Hexagonal InGaGe from first principles

InGaGe was built from InBC (P63/mmc; itself made from LiBC by substitution) by replacing C by Ge, then replacing B by Ga.

We optimised the atoms and lattice with plane-wave PBEsol in VASP, keeping the symmetry. For comparison we relaxed it with the machine-learned potential PET-OMat-S.

Computing times, on virtual CPUs of a shared Intel Xeon (Granite Rapids) server
Method | k-points | One run
PBEsol (VASP) | 12×12×4 | 2.3 min on 1 CPU
PET-OMat-S | n/a | under 1 s on 1 CPU
One run is the wall time to compute the 6-atom cell from scratch, at fixed geometry with those k-points, plus any analysis of its bands, orbitals and charges, which differs between methods.

The cell's proportions changed by 61% as it relaxed. A machine-learned potential finds that this structure, once disturbed, distorts and gains at least 23 meV per atom. The density of states is a broadened average over interpolated bands, and can be 20% or more from the value at the Fermi level itself.

data_InGaGe
_symmetry_space_group_name_H-M 'P63/mmc'
_symmetry_Int_Tables_number 194
_cell_length_a 4.389
_cell_length_b 4.389
_cell_length_c 7.926
_cell_angle_alpha 90
_cell_angle_beta 90
_cell_angle_gamma 120
loop_
_atom_site_label
_atom_site_fract_x
_atom_site_fract_y
_atom_site_fract_z
Ga1 0.3333 0.6667 0.25
Ge1 0.6667 0.3333 0.25
In1 0 0 0

At 0 K, PBEsol in our DFT code finds it unstable, with imaginary vibration at the zone centre (down to 87i cm⁻¹). In PBEsol it is unstable against its elements.

Property | PBEsol | PET-OMat-S
Formation energy (eV/atom) | 0.144 | 0.112
Volume per atom (Å³) | 22.04 | 24.95
Bulk modulus (GPa) | n/a | 37
Density of states at E_F (states/eV per atom) | 0.45 | n/a
Highest phonon at Γ (cm⁻¹) | n/a | 244

It has no band gap in PBEsol. With 15×15×5 k-points in place of 12×12×4, PBEsol gives a density of states at E_F of 0.41 states/eV per atom. PBE in our DFT code has no result, as it relaxes the crystal to another structure. r2SCAN+SOC in our DFT code has no result, as it relaxes the crystal to another structure.